ZrGe4SiN8 (C2/m)

This crystal was modelled from SnGe4SiN8 (C2/m; itself made from Ge3N4 by substitution) by replacing Sn by Zr.

How was it computed?
We optimised the atoms and lattice with plane-wave PBE in VASP, keeping the symmetry. We then ran the hybrid HSE06 (VASP) on the result. For comparison we relaxed it with the machine-learned potential PET-OMat-S.

Computing times, on virtual CPUs of a shared server
Method | k-points | One run
PBE (VASP) | 6×6×6 | 4.8 min on 2 CPUs
HSE06 (VASP) | 3×3×3 | 5.2 min on 8 CPUs
PET-OMat-S | n/a | under 1 s on 1 CPU
One run is the wall time to compute the 14-atom cell from scratch, at fixed geometry with those k-points, plus any analysis of its bands, orbitals and charges, which differs between methods.

Where are the atoms?
The crystal is monoclinic, C2/m (No. 12), with a = 10.326 Å, b = 5.917 Å, c = 5.974 Å, β = 125.2°. Its sites are N 4i (0.2474, 0, 0.726), 4i (0.2661, 0, 0.282), 8j (0.0059, 0.263, 0.277); Si 2d (0, 1/2, 1/2); Ge 4f (1/4, 1/4, 1/2), 4i (0.1209, 0, 0.857); Zr 2b (0, 1/2, 0). Zr has 6 N at 2.14 Å; Si has 6 N at 1.96 to 1.98 Å.

What is known of its stability?
At 0 K, PET-OMat-S finds no imaginary vibration at the zone centre.

What does the calculation predict?
Property | Method and value
Band gap (eV) | PBE gives 0.75, HSE06 gives 2.01
Formation energy (eV/atom) | PBE gives −0.224, PET-OMat-S gives −0.286
Volume per atom (Å³) | PBE gives 10.65, PET-OMat-S gives 10.63
Bulk modulus (GPa) | PET-OMat-S gives 195
Harmonic-mean electron mass (m_e) | PBE gives 0.186
Harmonic-mean hole mass (m_e) | PBE gives 0.39

In PBE the gap is direct; the valence edge is mainly N p; the conduction edge is mainly Ge s and N s.